Monoclinic Zr4RuPt3Ge4 from first principles

This crystal was modelled from ZrNiGe (Pnma) by replacing Ni by Ru, then replacing 75% of the Ru by Pt in an ordered pattern.

r2SCAN: meta-GGA DFT (VASP), gave the structure
PET-OMat-S: machine-learned potential, relaxed for itself

Computing times, on virtual CPUs of a shared Intel Xeon server
Method | k-points | One run
r2SCAN (VASP) | 5×8×5 | not given
r2SCAN (GPAW) | 5×8×5 | 6.7 min on 8 CPUs
PET-OMat-S | n/a | under 1 s on 1 CPU
One run is the wall time to compute the 12-atom cell from scratch, at fixed geometry with those k-points, plus any analysis of its bands, orbitals and charges, which differs between methods.

The density of states is a broadened average over interpolated bands, and can be 20% or more from the value at the Fermi level itself.

Monoclinic, Pm (No. 6), with a = 6.679 Å, b = 3.998 Å, c = 7.651 Å, β = 90.4°
Pt 1a (0.649, 0, 0.067), 1b (0.354, 1/2, 0.937), 1a (0.151, 0, 0.434)
Ru 1b (0.860, 1/2, 0.562)
Ge 1a (0.762, 0, 0.390), 1b (0.235, 1/2, 0.620), 1b (0.739, 1/2, 0.873), 1a (0.257, 0, 0.118)
Zr 1a (0.526, 0, 0.684), 1b (0.477, 1/2, 0.318), 1b (0.971, 1/2, 0.186), 1a (0.019, 0, 0.811)

Property | Method and value
Formation energy (eV/atom) | r2SCAN gives −1.003, PET-OMat-S gives −0.930
Volume per atom (Å³) | r2SCAN gives 17.02, PET-OMat-S gives 17.28
Bulk modulus (GPa) | PET-OMat-S gives 165
Density of states within 0.4 eV of E_F (states/eV per atom) | r2SCAN gives 0.51

It has no band gap in r2SCAN, and the states at the Fermi level are mainly Zr d, Pt d and Ru d.

At 0 K, PET-OMat-S finds no imaginary vibration in a supercell of 48 atoms. Its r2SCAN energy of mixing from ZrRuGe and ZrPtGe in the Pnma structure is +7 meV/atom.